Computed properties of ScInGa2O6 (P3m1)

The starting structure is that of ScInO3 (P6_3/mmc), with half of the Sc replaced by Ga and half of the In replaced by Ga in one ordered arrangement.

Method
VASP relaxed the cell in PBEsol, with PBE PAW potentials (O, Sc_sv, Ga_d, In_d), a 520 eV cutoff, Gaussian smearing of 0.02 eV. That geometry also served for G0W0@PBE (VASP). A copy was also relaxed with the machine-learned potential SevenNet-0.

Computing times, on virtual CPUs of a shared server
Method | k-points | One run
PBEsol (VASP) | 9×9×2 | 97 s on 1 CPU
r2SCAN (VASP) | 9×9×2 | 4.5 min on 1 CPU
HSEsol (VASP) | 5×5×1 | 7.8 min on 2 CPUs
G0W0@PBE (VASP) | 4×4×1 | 12 min on 8 CPUs
SevenNet-0 | n/a | under 1 s on 1 CPU
One run is the wall time to compute the 10-atom cell from scratch, at fixed geometry with those k-points, plus any analysis of its bands, orbitals and charges, which differs between methods.

The G0W0@PBE gap is rough, as its k-mesh is coarse.

Properties
Property | Method and value
Band gap (eV) | PBEsol gives 1.95, G0W0@PBE gives 3.35
Formation energy (eV/atom) | PBEsol gives −2.192, SevenNet-0 gives −2.133
Volume per atom (Å³) | PBEsol gives 11.57, SevenNet-0 gives 11.96
Mean static permittivity | PBEsol gives 20.6

In PBEsol the gap is direct; the valence edge is mainly O p; the conduction edge is mainly Ga s and O s.

Stability
At 0 K, PBEsol finds no imaginary vibration at the zone centre.

Structure
{"space_group": "P3m1 (No. 156)", "abc_angstrom": [3.315, 3.315, 12.156], "angles": [90, 90, 120], "sites": [["O", "1a", 0, 0, 0.7561], ["O", "1a", 0, 0, 0.2428], ["O", "1c", 0.6667, 0.3333, 0.0813], ["O", "1c", 0.6667, 0.3333, 0.405], ["O", "1b", 0.3333, 0.6667, 0.9319], ["O", "1b", 0.3333, 0.6667, 0.5815], ["Sc", "1b", 0.3333, 0.6667, 0.7568], ["Ga", "1c", 0.6667, 0.3333, 0.2435], ["Ga", "1a", 0, 0, 0.0087], ["In", "1a", 0, 0, 0.4924]]}